Relaxed structures: ScIn3O6

One point defect at a time was put into ScIn3O6: In vacancy (site 1 of 3); In vacancy (site 3 of 3); In interstitial. The perfect cell has 30 atoms. Its lattice was held, and the atoms relaxed.

A neutral In vacancy (site 1 of 3) in ScIn3O6 (R3), 30-atom cell, spin-polarized, relaxed in PBE (VASP):
29
Lattice="-5.5235 0 0 2.7617 -4.7835 0 0 0 14.7108" pbc="T T T"
In -2.762 -1.594 0.354
O 0.784 -4.599 1.256
O -1.613 -3.163 1.256
O 0.829 -1.805 1.256
In 0 0 2.048
Sc 0 -3.189 2.744
O -1.093 -4.726 3.637
O 1.877 -3.367 3.637
O -0.785 -1.474 3.637
In -2.762 -1.594 4.465
In 0 0 5.181
O -1.968 -3.012 6.08
O -4.386 -1.573 6.08
O -1.931 -0.199 6.08
In 0 -3.189 6.932
Sc -2.762 -1.594 7.583
O -0.465 -4.661 8.572
O 1.507 -2.855 8.572
O -1.043 -2.05 8.572
In 0 -3.189 10.149
O 1.051 -4.69 11.254
O -1.825 -3.349 11.254
O 0.774 -1.529 11.254
In -2.762 -1.594 11.969
Sc 0 0 12.469
O -3.535 -3.083 13.537
O -1.086 -1.52 13.537
O -3.664 -0.18 13.537
In 0 -3.189 14.32

A neutral In vacancy (site 3 of 3) in ScIn3O6 (R3), 30-atom cell, spin-polarized, relaxed in PBE (VASP):
29
Lattice="-5.5235 0 0 2.7617 -4.7835 0 0 0 14.7108" pbc="T T T"
In -2.762 -1.594 0.256
O 0.508 -4.566 1.231
O -1.446 -2.941 1.231
O 0.938 -2.06 1.231
Sc 0 -3.189 2.811
O -0.973 -4.675 3.842
O 1.774 -3.289 3.842
O -0.8 -1.603 3.842
In -2.762 -1.594 4.622
In 0 0 5.11
O -1.998 -3.041 6.214
O -4.396 -1.533 6.214
O -1.891 -0.21 6.214
In 0 -3.189 6.965
Sc -2.762 -1.594 7.689
O -0.776 -4.665 8.591
O 1.667 -3.123 8.591
O -0.891 -1.779 8.591
In 0 0 9.388
In 0 -3.189 10.111
O 1.147 -4.755 11.039
O -1.93 -3.399 11.039
O 0.783 -1.413 11.039
In -2.762 -1.594 11.826
Sc 0 0 12.521
O -3.537 -3.069 13.427
O -1.097 -1.528 13.427
O -3.652 -0.186 13.427
In 0 -3.189 14.237

A neutral In interstitial in ScIn3O6 (R3), 30-atom cell, spin-polarized, relaxed in PBE (VASP):
31
Lattice="-5.5235 0 0 2.7617 -4.7835 0 0 0 14.7108" pbc="T T T"
In -2.708 -1.593 1.093
O 0.889 -4.479 1.522
O -1.482 -3.264 1.522
O 0.755 -1.818 1.522
In -2.708 -4.782 2.281
Sc 0.054 -3.187 3.092
O -1.061 -4.759 3.779
O -3.55 -3.366 3.779
O -0.75 -1.435 3.779
In -2.708 -1.593 4.506
In -2.708 -4.782 5.368
O -1.793 -3.019 6.101
O -4.4 -1.672 6.101
O -1.93 -0.087 6.101
In 0.054 -3.187 7.304
Sc -2.708 -1.593 7.284
O -3.624 -3.024 8.52
O -1.01 -1.67 8.52
O -3.489 -0.083 8.52
In -2.708 -4.782 9.27
In -2.708 -1.593 10.034
O -1.952 -3.347 10.908
O -4.605 -1.369 10.908
O -1.566 -0.061 10.908
In 0.054 -3.187 11.569
Sc -2.708 -4.782 12.354
O -0.939 -4.422 13.217
O 1.619 -3.429 13.217
O -0.519 -1.71 13.217
In -2.708 -1.593 13.167
In 0.054 -3.187 14.686
